Tetragonal Mn5Fe2Pt3 from first principles

This crystal was modelled from Mn5Fe2Ni3 (P4/mmm; itself made from NiMn by substitution) by replacing Ni by Pt.

PBEsol: plane-wave DFT (our DFT code), gave the structure
HSE06: hybrid DFT (our DFT code), at the PBEsol geometry
PET-OMat-S: machine-learned potential, relaxed for itself
OFR2: meta-GGA DFT (VASP), at the PBEsol geometry

Computing times, on virtual CPUs of a shared Intel Xeon server
Method | k-points | One run
PBEsol (our DFT code) | 11×11×3 | 2.5 min on 2 CPUs
OFR2 (VASP) | 11×11×3 | not given
HSE06 (our DFT code) | 10×10×3 | 2.5 min on 16 CPUs
PET-OMat-S | n/a | under 1 s on 1 CPU
PBEsol+DMFT (w2dynamics) | 14×14×2 | not given
One run is the wall time to compute the 10-atom cell from scratch, at fixed geometry with those k-points, plus any analysis of its bands, orbitals and charges, which differs between methods. DMFT's k-points and times are for primitive cells, which can have fewer atoms, and one run covers its bands and all the iterations of its loop.

The formation energy's elemental references include antiferromagnetic fcc Mn. HSE06 tends to make a metal's bands too wide and its moments too large, so a GGA is often nearer to measurement. OFR2 is an orbital-free form of r2SCAN, made for metals, which takes the density's Laplacian in place of the kinetic energy density. The density of states is a broadened average over interpolated bands, and can be 20% or more from the value at the Fermi level itself. The spins were started parallel, and another order may lie lower.

The crystal is tetragonal (P4/mmm). Its primitive cell in extended XYZ format, in Å:
10
Lattice="2.8246 0 0 0 2.8246 0 0 0 16.0139" pbc="T T T"
Mn 0 0 12.478
Mn 0 0 0
Mn 0 0 3.536
Mn 0 0 6.287
Mn 0 0 9.727
Fe 1.412 1.412 4.911
Fe 1.412 1.412 11.103
Pt 1.412 1.412 14.186
Pt 1.412 1.412 1.828
Pt 1.412 1.412 8.007

Property | Method and value
Formation energy (eV/atom) | PBEsol gives −0.062, PET-OMat-S gives −0.148
Spin moment per atom (μB) | PBEsol gives 1.83, HSE06 gives 2.10, OFR2 gives 1.91
Volume per atom (Å³) | PBEsol gives 12.78, PET-OMat-S gives 13.64
Bulk modulus (GPa) | PET-OMat-S gives 119
Density of states at E_F (states/eV per atom) | PBEsol gives 0.75, HSE06 gives 0.30, OFR2 gives 0.62

It has no band gap in PBEsol, and the states at the Fermi level are mainly Mn d and Fe d. It has none in HSE06 either. Dynamical mean-field theory (PBEsol+DMFT in w2dynamics; U = 6.6 eV and J = 0.82 eV on Fe d; U = 6 eV and J = 0.76 eV on Mn d) describes the paramagnet at 600 K. Such results depend on U and J. The paramagnet is a bad metal, in which d electrons of Mn scatter too strongly to form quasiparticles, so it has no mass enhancement. It has unscreened d moments of up to 3.9 μB.

At 0 K, PET-OMat-S finds no imaginary vibration in a supercell of 40 atoms.